Relaxed structures: Sn3Ge3Si2

A uniaxial stress strained Sn3Ge3Si2 along [010]. Positive strain is tensile. Indices refer to the conventional cell of the ordered crystal (Pmm2). The atoms and the rest of the lattice relaxed, so that the only stress is the imposed one.

Sn3Ge3Si2 (Pmm2), -1% uniaxial strain along [010], relaxed in PBEsol (VASP):
{"group": "Pmm2", "cell": {"a": 4.176, "b": 4.181, "c": 11.981}, "sites": [["Ge", "1a", 0, 0, 0.4889], ["Ge", "1b", 0, 0.5, 0.3745], ["Ge", "1c", 0.5, 0, 0.6033], ["Si", "1a", 0, 0, 0.0105], ["Si", "1d", 0.5, 0.5, 0.2652], ["Sn", "1b", 0, 0.5, 0.8854], ["Sn", "1c", 0.5, 0, 0.1383], ["Sn", "1d", 0.5, 0.5, 0.7338]]}

Sn3Ge3Si2 (Pmm2), +1% uniaxial strain along [010], relaxed in PBEsol (VASP):
{"group": "Pmm2", "cell": {"a": 4.173, "b": 4.265, "c": 11.877}, "sites": [["Ge", "1a", 0, 0, 0.4882], ["Ge", "1b", 0, 0.5, 0.3752], ["Ge", "1c", 0.5, 0, 0.604], ["Si", "1a", 0, 0, 0.0098], ["Si", "1d", 0.5, 0.5, 0.2644], ["Sn", "1b", 0, 0.5, 0.8863], ["Sn", "1c", 0.5, 0, 0.1391], ["Sn", "1d", 0.5, 0.5, 0.7329]]}

Sn3Ge3Si2 (Pmm2), +2% uniaxial strain along [010], relaxed in PBEsol (VASP):
{"group": "Pmm2", "cell": {"a": 4.172, "b": 4.307, "c": 11.825}, "sites": [["Ge", "1a", 0, 0, 0.4879], ["Ge", "1b", 0, 0.5, 0.3755], ["Ge", "1c", 0.5, 0, 0.6043], ["Si", "1a", 0, 0, 0.0094], ["Si", "1d", 0.5, 0.5, 0.2641], ["Sn", "1b", 0, 0.5, 0.8868], ["Sn", "1c", 0.5, 0, 0.1395], ["Sn", "1d", 0.5, 0.5, 0.7325]]}

Sn3Ge3Si2 (Pmm2), +2% uniaxial strain along [010], other dimensions held, relaxed in PBEsol (VASP):
{"group": "Pmm2", "cell": {"a": 4.174, "b": 4.307, "c": 11.93}, "sites": [["Ge", "1a", 0, 0, 0.4881], ["Ge", "1b", 0, 0.5, 0.3754], ["Ge", "1c", 0.5, 0, 0.6045], ["Si", "1a", 0, 0, 0.0094], ["Si", "1d", 0.5, 0.5, 0.2639], ["Sn", "1b", 0, 0.5, 0.8867], ["Sn", "1c", 0.5, 0, 0.1393], ["Sn", "1d", 0.5, 0.5, 0.7327]]}
